Relaxed structures: SrSi6

In SrSi6, one Si atom in 36 (site 2 of 3) was replaced by Al or Ni. All runs used one cell of 42 atoms, in which the atoms and the lattice relaxed.

SrSi6 (Cmcm), relaxed in r2SCAN:
{"group": "Cmcm", "cell": {"a": 4.467, "b": 10.278, "c": 11.764}, "sites": [["Si", "8f", 0, 0.0581, 0.6479], ["Si", "8f", 0, 0.2533, 0.5385], ["Si", "8f", 0, 0.4773, 0.5999], ["Sr", "4c", 0, 0.2268, 0.25]]}

SrSi6 (Cmcm), relaxed in PBEsol:
{"group": "Cmcm", "cell": {"a": 4.468, "b": 10.191, "c": 11.568}, "sites": [["Si", "8f", 0, 0.0569, 0.6466], ["Si", "8f", 0, 0.2537, 0.5374], ["Si", "8f", 0, 0.4777, 0.6023], ["Sr", "4c", 0, 0.2281, 0.25]]}

SrSi6 (Cmcm), relaxed in r2SCAN+rVV10:
{"group": "Cmcm", "cell": {"a": 4.461, "b": 10.256, "c": 11.719}, "sites": [["Si", "8f", 0, 0.058, 0.6478], ["Si", "8f", 0, 0.2533, 0.5384], ["Si", "8f", 0, 0.4772, 0.6003], ["Sr", "4c", 0, 0.227, 0.25]]}

Al substituting for Si (site 2 of 3) in SrSi6 (Cmcm), 1 in 36, relaxed in r2SCAN:
42
Lattice="6.687 5.1625 -0.0031 -6.687 5.1625 -0.0031 0 -0.0071 11.8235" pbc="T T T"
Si -2.234 2.546 0.454
Si 2.229 2.548 0.451
Si 0.005 7.709 0.451
Si -4.458 5.396 1.135
Si -0.003 5.4 1.19
Si 4.461 5.4 1.19
Si -2.239 4.567 1.735
Si 0.01 9.73 1.732
Si 2.229 4.552 1.751
Sr -2.224 7.497 2.948
Sr 2.229 7.489 2.914
Sr -0.005 2.335 2.951
Si -2.239 4.551 4.136
Si 0.01 9.713 4.133
Si 2.229 4.543 4.157
Si -0.005 5.391 4.708
Si 4.463 5.391 4.708
Si -4.458 5.347 4.817
Si -2.208 2.536 5.386
Si -0.021 7.698 5.383
Si 2.229 2.526 5.451
Si -0.016 2.617 6.367
Si -2.213 7.78 6.363
Al 2.229 7.804 6.37
Si 0.009 4.92 7.059
Si 4.449 4.92 7.059
Si -4.458 4.989 7.2
Si -0.031 0.631 7.675
Si 2.229 5.72 7.717
Si -2.198 5.793 7.672
Sr -2.254 2.828 8.854
Sr 2.229 2.807 8.869
Sr 0.025 7.991 8.851
Si -0.024 0.604 10.077
Si 2.229 5.73 10.104
Si -2.205 5.766 10.073
Si -4.458 4.919 10.619
Si 0.003 4.92 10.679
Si 4.455 4.92 10.679
Si -0.006 2.608 11.372
Si -2.223 7.77 11.369
Si 2.229 7.772 11.352

Al substituting for Si (site 2 of 3) in SrSi6 (Cmcm), 1 in 36, relaxed in PBEsol:
42
Lattice="6.6967 5.117 -0.0036 -6.6967 5.117 -0.0036 0 -0.0081 11.6171" pbc="T T T"
Si -2.237 2.521 0.433
Si 2.232 2.526 0.432
Si 0.004 7.638 0.429
Si -4.464 5.342 1.121
Si -0.003 5.354 1.206
Si 4.467 5.354 1.206
Si -2.245 4.543 1.685
Si 2.232 4.528 1.705
Si 0.013 9.66 1.682
Sr -0.007 2.33 2.901
Sr -2.225 7.447 2.897
Sr 2.232 7.443 2.863
Si -2.247 4.526 4.08
Si 2.232 4.521 4.104
Si 0.015 9.643 4.077
Si -0.008 5.342 4.588
Si 4.472 5.342 4.588
Si -4.464 5.291 4.73
Si -2.204 2.509 5.308
Si -0.028 7.626 5.305
Si 2.232 2.503 5.367
Si -0.009 2.596 6.244
Si -2.223 7.713 6.24
Al 2.232 7.737 6.247
Si 0.011 4.884 6.952
Si 4.454 4.884 6.952
Si -4.464 4.941 7.125
Si -0.032 0.607 7.522
Si -2.201 5.724 7.519
Si 2.232 5.655 7.566
Sr -2.253 2.78 8.696
Sr 2.232 2.77 8.714
Sr 0.02 7.897 8.693
Si -0.022 0.58 9.917
Si -2.211 5.697 9.913
Si 2.232 5.663 9.947
Si -4.464 4.871 10.385
Si 0.001 4.881 10.473
Si 4.463 4.881 10.473
Si -0.004 2.585 11.185
Si -2.228 7.702 11.181
Si 2.232 7.706 11.162

Al substituting for Si (site 2 of 3) in SrSi6 (Cmcm), 1 in 36, relaxed in r2SCAN+rVV10:
42
Lattice="6.6773 5.1534 -0.0033 -6.6773 5.1534 -0.0033 0 -0.0073 11.779" pbc="T T T"
Si 2.226 2.544 0.449
Si 0.004 7.696 0.449
Si -2.23 2.542 0.452
Si -4.452 5.388 1.131
Si -0.003 5.393 1.192
Si 4.454 5.393 1.192
Si 2.226 4.546 1.743
Si -2.237 4.561 1.727
Si 0.011 9.715 1.724
Sr -0.005 2.333 2.94
Sr -2.221 7.486 2.937
Sr 2.226 7.48 2.904
Si -2.237 4.545 4.122
Si 2.226 4.537 4.143
Si 0.011 9.699 4.119
Si -0.005 5.384 4.682
Si 4.457 5.384 4.682
Si -4.452 5.338 4.798
Si -2.204 2.531 5.367
Si 2.226 2.523 5.431
Si -0.022 7.685 5.363
Si -0.015 2.612 6.343
Si -2.211 7.765 6.339
Al 2.226 7.791 6.347
Si 0.01 4.911 7.035
Si 4.441 4.911 7.035
Si -4.452 4.978 7.182
Si -0.032 0.626 7.644
Si -2.194 5.78 7.641
Si 2.226 5.709 7.686
Sr -2.248 2.818 8.821
Sr 2.226 2.801 8.836
Sr 0.022 7.972 8.818
Si -0.024 0.6 10.04
Si -2.202 5.753 10.037
Si 2.226 5.718 10.068
Si -4.452 4.908 10.57
Si 0.003 4.909 10.635
Si 4.449 4.909 10.635
Si -0.006 2.602 11.329
Si -2.22 7.755 11.326
Si 2.226 7.758 11.309

Ni substituting for Si (site 2 of 3) in SrSi6 (Cmcm), 1 in 36, relaxed in r2SCAN:
42
Lattice="6.4495 5.2513 -0.0134 -6.4495 5.2513 -0.0134 0 -0.0303 11.9665" pbc="T T T"
Si -2.154 2.582 0.494
Si 2.15 2.581 0.502
Si 0.005 7.833 0.481
Si -4.3 5.499 1.123
Si -0.003 5.506 1.177
Si 4.303 5.506 1.177
Si -2.162 4.599 1.791
Si 2.15 4.577 1.807
Si 0.012 9.85 1.778
Sr -2.088 7.55 3.044
Sr -0.062 2.299 3.058
Sr 2.15 7.525 3.051
Si -2.167 4.572 4.179
Si 2.15 4.564 4.195
Si 0.017 9.823 4.166
Si -4.3 5.522 4.827
Si -0.002 5.523 4.784
Si 4.302 5.523 4.784
Si 2.15 2.577 5.503
Si -2.377 2.587 5.576
Si 0.227 7.838 5.563
Si -0.11 2.648 6.413
Si -2.04 7.9 6.399
Ni 2.15 7.902 6.661
Si -4.3 4.851 7.106
Si 0.006 4.95 7.109
Si 4.294 4.95 7.109
Si 0.013 0.661 7.732
Si -2.163 5.912 7.718
Si 2.15 5.942 7.719
Sr -2.213 2.921 8.891
Sr 2.15 2.958 8.851
Sr 0.063 8.172 8.877
Si -0.002 0.645 10.136
Si 2.15 5.842 10.138
Si -2.148 5.896 10.123
Si -4.3 4.965 10.766
Si 0.001 4.979 10.814
Si 4.298 4.979 10.814
Si -0.001 2.645 11.441
Si -2.149 7.896 11.428
Si 2.15 7.866 11.428

Ni substituting for Si (site 2 of 3) in SrSi6 (Cmcm), 1 in 36, relaxed in PBEsol:
42
Lattice="6.4847 5.1936 -0.0123 -6.4847 5.1936 -0.0123 0 -0.0281 11.7483" pbc="T T T"
Si -2.164 2.553 0.471
Si 2.162 2.555 0.476
Si 0.002 7.746 0.459
Si -4.323 5.434 1.138
Si -0.001 5.443 1.178
Si 4.325 5.443 1.178
Si -2.167 4.564 1.744
Si 0.005 9.758 1.732
Si 2.162 4.553 1.759
Sr -0.047 2.303 2.985
Sr -2.115 7.497 2.973
Sr 2.162 7.487 2.994
Si -2.168 4.54 4.123
Si 2.162 4.54 4.139
Si 0.007 9.734 4.11
Si -4.323 5.469 4.699
Si -0.002 5.466 4.682
Si 4.325 5.466 4.682
Si 2.162 2.552 5.426
Si -2.39 2.563 5.492
Si 0.228 7.756 5.48
Si -0.116 2.62 6.276
Si -2.046 7.814 6.263
Ni 2.162 7.812 6.543
Si -4.323 4.806 6.985
Si -0.001 4.895 7.012
Si 4.324 4.895 7.012
Si 0.019 0.635 7.57
Si -2.181 5.829 7.558
Si 2.162 5.848 7.557
Sr -2.218 2.861 8.745
Sr 2.162 2.895 8.702
Sr 0.057 8.055 8.733
Si 0.005 0.619 9.964
Si -2.166 5.813 9.951
Si 2.162 5.759 9.961
Si -4.323 4.905 10.555
Si -0.004 4.931 10.587
Si 4.327 4.931 10.587
Si 0.002 2.616 11.244
Si -2.163 7.809 11.232
Si 2.162 7.773 11.239

Ni substituting for Si (site 2 of 3) in SrSi6 (Cmcm), 1 in 36, relaxed in r2SCAN+rVV10:
42
Lattice="6.4428 5.2384 -0.0138 -6.4428 5.2384 -0.0138 0 -0.0312 11.9179" pbc="T T T"
Si -2.151 2.576 0.491
Si 2.148 2.576 0.499
Si 0.004 7.815 0.477
Si -4.295 5.486 1.125
Si -0.003 5.494 1.174
Si 4.298 5.494 1.174
Si -2.158 4.59 1.782
Si 2.148 4.57 1.797
Si 0.01 9.828 1.769
Sr -0.058 2.298 3.041
Sr -2.09 7.537 3.027
Sr 2.148 7.516 3.035
Si -2.163 4.563 4.164
Si 2.148 4.557 4.18
Si 0.015 9.801 4.15
Si -4.295 5.511 4.8
Si -0.003 5.511 4.762
Si 4.298 5.511 4.762
Si 2.148 2.571 5.482
Si 0.227 7.819 5.54
Si -2.374 2.58 5.554
Si -0.11 2.641 6.385
Si -2.038 7.879 6.372
Ni 2.148 7.882 6.635
Si -4.295 4.839 7.078
Si 0.005 4.936 7.087
Si 4.29 4.936 7.087
Si 0.014 0.656 7.698
Si -2.162 5.894 7.685
Si 2.148 5.923 7.685
Sr 2.148 2.944 8.819
Sr 0.061 8.146 8.846
Sr -2.208 2.907 8.859
Si -0.001 0.639 10.096
Si 2.148 5.824 10.096
Si -2.147 5.877 10.082
Si -4.295 4.949 10.719
Si 0.001 4.964 10.762
Si 4.295 4.964 10.762
Si 0 2.636 11.395
Si 2.148 7.844 11.383
Si -2.148 7.875 11.381
